Relaxed structures: BaZrPd2Sb2

In BaZrPd2Sb2, every Zr atom was replaced by Sc or Hf. Each began in the structure of BaZrPd2Sb2, and the atoms and the lattice relaxed within its symmetry.

BaScPd2Sb2 (P-3m1), relaxed in PBEsol (VASP):
{"group": "P-3m1", "cell": {"a": 4.568, "c": 7.894}, "sites": [["Ba", "1a", 0, 0, 0], ["Pd", "2d", "1/3", "2/3", 0.3507], ["Sb", "2d", "1/3", "2/3", 0.7129], ["Sc", "1b", 0, 0, 0.5]]}

BaScPd2Sb2 (P-3m1), relaxed in MS-PBEl (VASP):
{"group": "P-3m1", "cell": {"a": 4.6, "c": 8.049}, "sites": [["Ba", "1a", 0, 0, 0], ["Pd", "2d", "1/3", "2/3", 0.3508], ["Sb", "2d", "1/3", "2/3", 0.7088], ["Sc", "1b", 0, 0, 0.5]]}

BaHfPd2Sb2 (P-3m1), relaxed in PBEsol (VASP):
{"group": "P-3m1", "cell": {"a": 4.521, "c": 8.088}, "sites": [["Ba", "1a", 0, 0, 0], ["Hf", "1b", 0, 0, 0.5], ["Pd", "2d", "1/3", "2/3", 0.3685], ["Sb", "2d", "1/3", "2/3", 0.7251]]}

BaHfPd2Sb2 (P-3m1), relaxed in MS-PBEl (VASP):
{"group": "P-3m1", "cell": {"a": 4.542, "c": 8.243}, "sites": [["Ba", "1a", 0, 0, 0], ["Hf", "1b", 0, 0, 0.5], ["Pd", "2d", "1/3", "2/3", 0.3687], ["Sb", "2d", "1/3", "2/3", 0.7202]]}
